Co2NbGe2 (I4/mmm)

Co2NbGe2 was derived from Co2ZrGe2 (I4/mmm) by replacing Zr by Nb.

Method
Our DFT code relaxed the cell in r2SCAN, with our DFT code's soft PAW datasets, plane waves to 500 eV, Gaussian smearing of 0.1 eV. That geometry also served for RPA@r2SCAN (VASP). A copy was also relaxed with the hybrid HSE06 (our DFT code) and PBEsol (our DFT code).

Computing times, on virtual CPUs of a shared AMD EPYC server
Method | k-points | One run
r2SCAN (our DFT code) | 10×10×10 | 41 s on 1 CPU
r2SCAN (VASP) | 10×10×10 | not given
PBEsol (our DFT code) | 10×10×10 | 26 s on 1 CPU
r2SCAN (our DFT code, second run) | 10×10×10 | 1.9 min on 1 CPU
HSE06 (our DFT code) | 8×8×8 | 80 s on 4 CPUs
RPA@r2SCAN (VASP) | n/a | not given
One run is the wall time to compute the 5-atom cell from scratch, at fixed geometry with those k-points, plus any analysis of its bands, orbitals and charges, which differs between methods. The RPA's time for a cell covers about twenty starts of its program, on the primitive cell and several k-meshes, which count as one run.

The properties listed below are for a state with no moment on Co. The RPA's numerical error is about 5 meV per atom in a crystal with a clear gap and 15 in one without, or at times three times that, so it doesn't resolve smaller differences. Its formation energies count from magnetic elements whose own energies can be 0.1 to 0.2 eV per atom off. HSE06 tends to make a metal's bands too wide and its moments too large, so a GGA is often nearer to measurement. The density of states is a broadened average over interpolated bands, and can be 20% or more from the value at the Fermi level itself.

Structure
{"space_group": "I4/mmm (No. 139)", "abc_angstrom": [3.679, 3.679, 10.112], "angles": [90, 90, 90], "sites": [["Co", "4d", 0, 0.5, 0.25], ["Ge", "4e", 0, 0, 0.381], ["Nb", "2a", 0, 0, 0]]}

Properties
Property | Method and value
Formation energy (eV/atom) | r2SCAN gives −0.094, HSE06 gives 0.001, PBEsol gives −0.245, RPA@r2SCAN gives −0.144
Volume per atom (Å³) | r2SCAN gives 13.69, HSE06 gives 13.50, PBEsol gives 13.54
Bulk modulus (GPa) | PBEsol gives 198
Density of states at E_F (states/eV per atom) | r2SCAN gives 0.55, HSE06 gives 0.41, PBEsol gives 0.62
Shear modulus (GPa) | PBEsol gives 79
Debye temperature from elasticity (K) | PBEsol gives 422

It has no band gap in r2SCAN, and the states at the Fermi level are mainly Co d and Nb d. It has none in HSE06 either. VdW-DF2 in the program VASP disagrees on the volume per atom, giving 15.10 Å³.

Stability
At 0 K, PBEsol finds no imaginary vibration at the zone centre.